Computed properties of Mg2In6N (Fm-3m)

Mg2In6N was modelled from Mg2Sc6N (Fm-3m) by replacing Sc by In.

Structure relaxed by PBEsol in our DFT code. Relaxed separately: the hybrid HSE06 (our DFT code) and the machine-learned potential PET-MAD-S 1.6.

Computing times, on virtual CPUs of a shared AMD EPYC server
Method | k-points | One run
PBEsol (our DFT code) | 6×6×6 | 25 s on 1 CPU
r2SCAN (our DFT code) | 6×6×6 | 26 s on 1 CPU
rMS-RPBEl (VASP) | 6×6×6 | not given
HSE06 (our DFT code) | 6×6×6 | 30 s on 8 CPUs
PET-MAD-S 1.6 | n/a | 1 s on 1 CPU
One run is the wall time to compute the 9-atom cell from scratch, at fixed geometry with those k-points, plus any analysis of its bands, orbitals and charges, which differs between methods.

A machine-learned potential finds that this structure, once disturbed, distorts and gains at least 172 meV per atom. PBEsol: This metal's shear constants change too much with the k-mesh or smearing to give. HSE06 tends to make a metal's bands too wide and its moments too large, so a GGA is often nearer to measurement. The density of states is a broadened average over interpolated bands, and can be 20% or more from the value at the Fermi level itself.

Property | Method and value
Formation energy (eV/atom) | PBEsol gives 0.164, HSE06 gives 0.230, PET-MAD-S 1.6 gives 0.158
Volume per atom (Å³) | PBEsol gives 22.89, HSE06 gives 23.75, PET-MAD-S 1.6 gives 22.73
Density of states at E_F (states/eV per atom) | PBEsol gives 0.33, HSE06 gives 0.26
Highest phonon at Γ (cm⁻¹) | PBEsol gives 186, HSE06 gives 168, PET-MAD-S 1.6 gives 194

It has no band gap in PBEsol. It has none in HSE06 either. With 8×8×8 k-points in place of 6×6×6, PBEsol gives a density of states at E_F of 0.41 states/eV per atom.

At 0 K, r2SCAN in our DFT code finds it unstable against strain. In PBEsol it is unstable against its elements.

The crystal is cubic (Fm-3m). Its primitive cell in extended XYZ format, in Å:
9
Lattice="0 4.6876 4.6876 4.6876 0 4.6876 4.6876 4.6876 0" pbc="T T T"
N 0 0 0
Mg 2.344 2.344 2.344
Mg 7.031 7.031 7.031
In 2.376 4.688 4.688
In 6.999 4.688 4.688
In 4.688 2.376 4.688
In 4.688 6.999 4.688
In 4.688 4.688 2.376
In 4.688 4.688 6.999